MgLaPt4Al2 (R-3m)

The starting structure is a calculated one from the Alexandria database (agm004790821).

Method
Structure relaxed by r2SCAN in our DFT code. Relaxed separately: PBEsol (our DFT code) and the machine-learned potential PET-OMAD-S.

Computing times, on virtual CPUs of a shared AMD EPYC server
Method | k-points | One run
r2SCAN (our DFT code) | 10×10×10 | 86 s on 1 CPU
r2SCAN (VASP) | 10×10×10 | not given
PBEsol (our DFT code) | 10×10×10 | 53 s on 1 CPU
TASK (VASP) | 10×10×10 | not given
r2SCAN+rVV10 (our DFT code) | 10×10×10 | 52 s on 1 CPU
HSE06 (our DFT code) | 10×10×10 | 42 s on 16 CPUs
PET-OMAD-S | n/a | under 1 s on 1 CPU
One run is the wall time to compute the 8-atom cell from scratch, at fixed geometry with those k-points, plus any analysis of its bands, orbitals and charges, which differs between methods.

The density of states is a broadened average over interpolated bands, and can be 20% or more from the value at the Fermi level itself.

Structure
The crystal is trigonal (R-3m). Its primitive cell in fractional coordinates:
a, b, c = 4.29, 4.29, 9.306 Å; α, β, γ = 103.33°, 90°, 120°
Mg 0.5 0 0.5
Al 0.7647 0.5293 0.294
Al 0.2353 0.4707 0.706
La 0 0 0
Pt 0.8668 0.7337 0.6005
Pt 0.1332 0.2663 0.3995
Pt 0.5955 0.191 0.7865
Pt 0.4045 0.809 0.2135

Properties
Formation energy (eV/atom): r2SCAN gives −1.096, PBEsol gives −0.982, PET-OMAD-S gives −0.975
Volume per atom (Å³): r2SCAN gives 17.87, PBEsol gives 17.54, PET-OMAD-S gives 17.54
Bulk modulus (GPa): PBEsol gives 133, PET-OMAD-S gives 124
Density of states at E_F (states/eV per atom): r2SCAN gives 0.35, PBEsol gives 0.38
Shear modulus (GPa): PBEsol gives 46, PET-OMAD-S gives 38
Debye temperature from elasticity (K): PBEsol gives 253, PET-OMAD-S gives 231
Highest phonon at Γ (cm⁻¹): PBEsol gives 368, PET-OMAD-S gives 376

It has no band gap in r2SCAN. It has none in HSE06 either.

Stability
At 0 K, PBEsol finds no imaginary vibration at the zone centre.